Relaxed structures: Hg2SeTe

Films of Hg2SeTe were cut with (010) or (110) faces. Each has the bulk's composition, and bare surfaces. Indices refer to the conventional cell of the ordered crystal (Pmc21). On the hexagonal axes of the simpler crystal in which Se and Te aren't told apart, (010) is of the type {10-10} and (110) is of the type {10-10}. The in-plane lattice was held at the bulk's, and all atoms relaxed.

The (010) surface of Hg2SeTe (Pmc21), 7.7 Å film, relaxed in PBEsol (Quantum ESPRESSO):
8
Lattice="7.3379 0 0 0 4.4792 0 0 0 18.0834" pbc="T T F"
Te 2.38 0 6.253
Hg 7.159 0 7.194
Se 5.842 2.24 7.747
Hg 2.963 2.24 7.8
Se 2.173 2.24 10.336
Hg 6.632 2.24 10.283
Hg 3.49 0 10.89
Te 6.049 0 11.83

The (110) surface of Hg2SeTe (Pmc21), 7.7 Å film, relaxed in PBEsol (Quantum ESPRESSO):
16
Lattice="7.3379 0 0 0 8.9421 0 0 0 18.2258" pbc="T T F"
Te 6.037 3.379 6.222
Se 6.029 7.838 6.415
Hg 3.5 3.487 7.209
Hg 3.631 7.698 7.238
Te 2.165 1.094 7.775
Hg 6.549 1.111 7.767
Hg 6.619 5.635 7.751
Se 2.159 5.635 7.876
Se 5.827 1.101 10.35
Hg 2.95 1.101 10.475
Hg 2.88 5.625 10.459
Te 5.834 5.642 10.45
Hg 7.169 3.248 11.017
Hg 7.3 7.98 10.987
Se 2.36 7.84 11.81
Te 2.368 3.357 12.004
